Relaxed structures: ZnNbF6

Biaxial strain was applied to ZnNbF6 in the (001) plane. Positive strain is tensile. The atoms and the rest of the lattice relaxed, so that the only stress is the imposed one.

ZnNbF6 (Fm-3m), unstable to distortion according to a learned potential, relaxed in PBEsol (GPAW):
{"group": "Fm-3m", "cell": {"a": 7.966}, "sites": [["F", "24e", 0, 0, 0.2529], ["Nb", "4b", 0, 0, 0.5], ["Zn", "4a", 0, 0, 0]]}

ZnNbF6 (Fm-3m), unstable to distortion according to a learned potential, relaxed in optB86b-vdW (VASP):
{"group": "Fm-3m", "cell": {"a": 8.022}, "sites": [["F", "24e", 0, 0, 0.2527], ["Nb", "4b", 0, 0, 0.5], ["Zn", "4a", 0, 0, 0]]}

ZnNbF6 (Fm-3m), unstable to distortion according to a learned potential, relaxed in vdW-DF-C09 (SIESTA):
{"group": "Fm-3m", "cell": {"a": 7.951}, "sites": [["F", "24e", 0, 0, 0.2518], ["Nb", "4b", 0, 0, 0.5], ["Zn", "4a", 0, 0, 0]]}

ZnNbF6 (Fm-3m), -0.5% biaxial strain in the (001) plane, relaxed in r2SCAN (VASP):
{"group": "I4/mmm", "cell": {"a": 5.618, "c": 8.001}, "sites": [["F", "4e", 0, 0, 0.2527], ["F", "8h", 0.2486, 0.2486, 0.5], ["Nb", "2b", 0, 0, 0.5], ["Zn", "2a", 0, 0, 0]]}

ZnNbF6 (Fm-3m), -0.5% biaxial strain in the (001) plane, relaxed in PBEsol (GPAW):
{"group": "I4/mmm", "cell": {"a": 5.605, "c": 7.982}, "sites": [["F", "4e", 0, 0, 0.2535], ["F", "8h", 0.2478, 0.2478, 0.5], ["Nb", "2b", 0, 0, 0.5], ["Zn", "2a", 0, 0, 0]]}

ZnNbF6 (Fm-3m), -0.5% biaxial strain in the (001) plane, relaxed in vdW-DF-C09 (SIESTA):
{"group": "I4/mmm", "cell": {"a": 5.594, "c": 7.964}, "sites": [["F", "4e", 0, 0, 0.2523], ["F", "8h", 0.2489, 0.2489, 0.5], ["Nb", "2b", 0, 0, 0.5], ["Zn", "2a", 0, 0, 0]]}

ZnNbF6 (Fm-3m), -1% biaxial strain in the (001) plane, relaxed in r2SCAN (VASP):
{"group": "I4/mmm", "cell": {"a": 5.59, "c": 8.017}, "sites": [["F", "4e", 0, 0, 0.2532], ["F", "8h", 0.2493, 0.2493, 0.5], ["Nb", "2b", 0, 0, 0.5], ["Zn", "2a", 0, 0, 0]]}

ZnNbF6 (Fm-3m), -1% biaxial strain in the (001) plane, relaxed in PBEsol (GPAW):
{"group": "I4/mmm", "cell": {"a": 5.576, "c": 7.999}, "sites": [["F", "4e", 0, 0, 0.2541], ["F", "8h", 0.2485, 0.2485, 0.5], ["Nb", "2b", 0, 0, 0.5], ["Zn", "2a", 0, 0, 0]]}

ZnNbF6 (Fm-3m), -1% biaxial strain in the (001) plane, relaxed in vdW-DF-C09 (SIESTA):
{"group": "I4/mmm", "cell": {"a": 5.566, "c": 7.979}, "sites": [["F", "4e", 0, 0, 0.2528], ["F", "8h", 0.2494, 0.2494, 0.5], ["Nb", "2b", 0, 0, 0.5], ["Zn", "2a", 0, 0, 0]]}

ZnNbF6 (Fm-3m), -1.5% biaxial strain in the (001) plane, relaxed in r2SCAN (VASP):
{"group": "I4/mmm", "cell": {"a": 5.562, "c": 8.033}, "sites": [["F", "4e", 0, 0, 0.2537], ["F", "8h", 0.2498, 0.2498, 0.5], ["Nb", "2b", 0, 0, 0.5], ["Zn", "2a", 0, 0, 0]]}

ZnNbF6 (Fm-3m), -1.5% biaxial strain in the (001) plane, relaxed in PBEsol (GPAW):
{"group": "I4/mmm", "cell": {"a": 5.548, "c": 8.016}, "sites": [["F", "4e", 0, 0, 0.2547], ["F", "8h", 0.2491, 0.2491, 0.5], ["Nb", "2b", 0, 0, 0.5], ["Zn", "2a", 0, 0, 0]]}

ZnNbF6 (Fm-3m), -1.5% biaxial strain in the (001) plane, relaxed in optB86b-vdW (VASP):
{"group": "I4/mmm", "cell": {"a": 5.587, "c": 8.073}, "sites": [["F", "4e", 0, 0, 0.2545], ["F", "8h", 0.2493, 0.2493, 0.5], ["Nb", "2b", 0, 0, 0.5], ["Zn", "2a", 0, 0, 0]]}

ZnNbF6 (Fm-3m), -1.5% biaxial strain in the (001) plane, relaxed in vdW-DF-C09 (SIESTA):
{"group": "I4/mmm", "cell": {"a": 5.538, "c": 7.998}, "sites": [["F", "4e", 0, 0, 0.2534], ["F", "8h", 0.25, 0.25, 0.5], ["Nb", "2b", 0, 0, 0.5], ["Zn", "2a", 0, 0, 0]]}

ZnNbF6 (Fm-3m), -1.5% biaxial strain in the (001) plane, other dimensions held, relaxed in r2SCAN (VASP):
{"group": "I4/mmm", "cell": {"a": 5.562, "c": 7.985}, "sites": [["F", "4e", 0, 0, 0.2527], ["F", "8h", 0.2496, 0.2496, 0.5], ["Nb", "2b", 0, 0, 0.5], ["Zn", "2a", 0, 0, 0]]}

ZnNbF6 (Fm-3m), -1.5% biaxial strain in the (001) plane, other dimensions held, relaxed in PBEsol (GPAW):
{"group": "I4/mmm", "cell": {"a": 5.548, "c": 7.966}, "sites": [["F", "4e", 0, 0, 0.2537], ["F", "8h", 0.2489, 0.2489, 0.5], ["Nb", "2b", 0, 0, 0.5], ["Zn", "2a", 0, 0, 0]]}

ZnNbF6 (Fm-3m), -1.5% biaxial strain in the (001) plane, other dimensions held, relaxed in vdW-DF-C09 (SIESTA):
{"group": "I4/mmm", "cell": {"a": 5.538, "c": 7.951}, "sites": [["F", "4e", 0, 0, 0.2524], ["F", "8h", 0.2498, 0.2498, 0.5], ["Nb", "2b", 0, 0, 0.5], ["Zn", "2a", 0, 0, 0]]}
